Magnetic moments of SrVFeO4 (Cm)

The starting structure is that of BaFe2O4 (Cmc21), with the Fe on one of its sites replaced by V, and Ba replaced by Sr.

VASP relaxed the atoms and the lattice in PBE+U, with PBE PAW potentials (O, V_pv, Fe_pv, Sr_sv), a 520 eV cutoff, Gaussian smearing of 0.05 eV, U = 3.25 eV on V d, U = 5.3 eV on Fe d and 3×3×4 k-points along the computed cell's own vectors. r2SCAN was run once at that geometry, with no U, from the same starting spins. The spins are collinear and spin–orbit coupling is left out, so no moment has an orbital part. An atom's moment is the part within a sphere round it, so the atoms' moments needn't add up to the cell's. In a test, such moments on V to Ni lay typically 0.2 to 0.4 μB from measured ordered moments. In a test, a search of spin orders like the one below ended with antiparallel spins for three in four known antiferromagnets, and with parallel ones for seven in eight ferromagnets.

Computing times, on virtual CPUs of a shared Intel Xeon server
Method | k-points | Work | Runs | Total CPU time
PBE+U (VASP) | 3×3×4 | 1 cell of 28 atoms, relaxed | 9 | 9.9 h
r2SCAN (VASP) | 3×3×4 | 1 cell of 28 atoms, fixed geometry | 1 | 3.1 h
A total includes any relaxation, mostly from another method's geometry, and further runs for band edges, spin states, other properties or references, whose cells and meshes can differ.

The relaxed crystal lies within 0.1 Å of the higher symmetry Cmc21. In a test of crystals so near a higher symmetry, about one in twenty had stopped over 1 meV per atom short of its minimum. The PBE+U formation energy is against the pure elements, each relaxed by the same method but with no U on V or Fe. It includes the fitted corrections of Wang et al. (2021) that the Materials Project uses: −0.687 eV for each O, −1.700 eV for each V and −2.256 eV for each Fe. In a test on known compounds, such values lay typically 0.05 eV per atom from measured enthalpies, and over 0.18 in one case of ten. It doesn't show whether the crystal is stable against other compounds.

Property | Method and value
Net spin moment of the 28-atom cell | PBE+U gives 0.00 μB, r2SCAN gives 0.00 μB
Formation energy | PBE+U gives −2.381 eV/atom
Volume | PBE+U gives 15.12 Å³ per atom

In PBE+U the state given has antiparallel spins that cancel, and a gap at the computed k-points. Its spins started with sizes of 3 μB on V and 5 μB on Fe. The crystal was first relaxed from a start with parallel spins, and two other patterns of signs were then tried at that geometry. The lower lay 103 meV per atom of Fe or V below the first state, so it was relaxed in its turn and is the one given. The first had parallel spins, with a net moment of 28.00 μB for this cell. An order that wasn't tried may lie lower. The relaxation kept the symmetry of the atoms and their starting spins. Any distortions of under 0.02 Å were then averaged out. The crystal started in the space group Cmc21 and ended in Cm. That change may belong to this one state at 0 K, and need not be seen in a sample.

The crystal is monoclinic (Cm). Its 28-atom cell in fractional coordinates:
a, b, c = 10.421, 10.421, 5.391 Å; α, β, γ = 89.95°, 90.05°, 133.69°
O 0.2763 0.7237 0.883
O 0.723 0.277 0.3791
O 0.4407 0.5593 0.7548
O 0.5565 0.4435 0.2593
O 0.4955 0.0888 0.8938
O 0.5061 0.911 0.3957
O 0.9112 0.5045 0.8938
O 0.089 0.4939 0.3957
O 0.3186 0.0662 0.3883
O 0.681 0.9333 0.8879
O 0.9338 0.6814 0.3883
O 0.0667 0.319 0.8879
O 0.1787 0.26 0.3894
O 0.8196 0.7383 0.8903
O 0.74 0.8213 0.3894
O 0.2617 0.1804 0.8903
V 0.4949 0.0748 0.2503
V 0.5044 0.9232 0.7517
V 0.9252 0.5051 0.2503
V 0.0768 0.4956 0.7517
Fe 0.3176 0.2292 0.2311
Fe 0.6819 0.7709 0.7303
Fe 0.7708 0.6824 0.2311
Fe 0.2291 0.3181 0.7303
Sr 0.6233 0.3767 0.7107
Sr 0.3777 0.6223 0.2136
Sr 0.1284 0.8716 0.7557
Sr 0.8714 0.1286 0.2562

Spin moments in μB, in the same order of atoms:
PBE+U: 0.00 0.00 0.00 0.00 0.00 0.00 0.00 0.00 0.11 0.12 −0.11 −0.12 0.00 −0.01 0.00 0.01 1.82 −1.77 −1.82 1.77 4.13 4.11 −4.13 −4.11 0.00 0.00 0.00 0.00
r2SCAN: 0.00 0.00 0.00 0.00 0.00 0.00 0.00 0.00 0.14 0.15 −0.14 −0.15 0.01 −0.02 −0.01 0.02 1.71 −1.61 −1.71 1.61 3.86 3.82 −3.86 −3.82 0.00 0.00 0.00 0.00